Trigonal TaMoC2 from first principles

TaMoC2 was modelled from TaMoN2 (P3m1; itself made from MoN by substitution) by replacing N by C.

The geometry is from PBEsol (VASP, 520 eV cutoff) under symmetry constraints. Values from the machine-learned potential SevenNet-l3i5 follow a separate relaxation.

Computing times, on virtual CPUs of a shared server
Method | k-points | One run
PBEsol (VASP) | 14×14×3 | 1.9 min on 1 CPU
SevenNet-l3i5 | n/a | under 1 s on 1 CPU
One run is the wall time to compute the 8-atom cell from scratch, at fixed geometry with those k-points, plus any analysis of its bands, orbitals and charges, which differs between methods.

The density of states is a broadened average over interpolated bands, and can be 20% or more from the value at the Fermi level itself. The formation energy's elemental references include diamond-cubic C.

The crystal is trigonal (P3m1). Its primitive cell in extended XYZ format, in Å:
8
Lattice="2.9723 0 0 -1.4862 2.5741 0 0 0 11.3337" pbc="T T T"
C 0 1.716 4.282
C 1.486 0.858 7.153
C 1.486 0.858 9.874
C 0 1.716 1.349
Mo 0 0 8.518
Mo 0 0 11.316
Ta 0 0 2.824
Ta 0 0 5.685

Formation energy (eV/atom): PBEsol gives −0.171, SevenNet-l3i5 gives −0.119
Volume per atom (Å³): PBEsol gives 10.84, SevenNet-l3i5 gives 11.16
Bulk modulus (GPa): SevenNet-l3i5 gives 265
Density of states at E_F (states/eV per atom): PBEsol gives 0.67

It has no band gap in PBEsol, and the states at the Fermi level are mainly Mo d and Ta d.

At 0 K, SevenNet-l3i5 finds no imaginary vibration in a supercell of 32 atoms.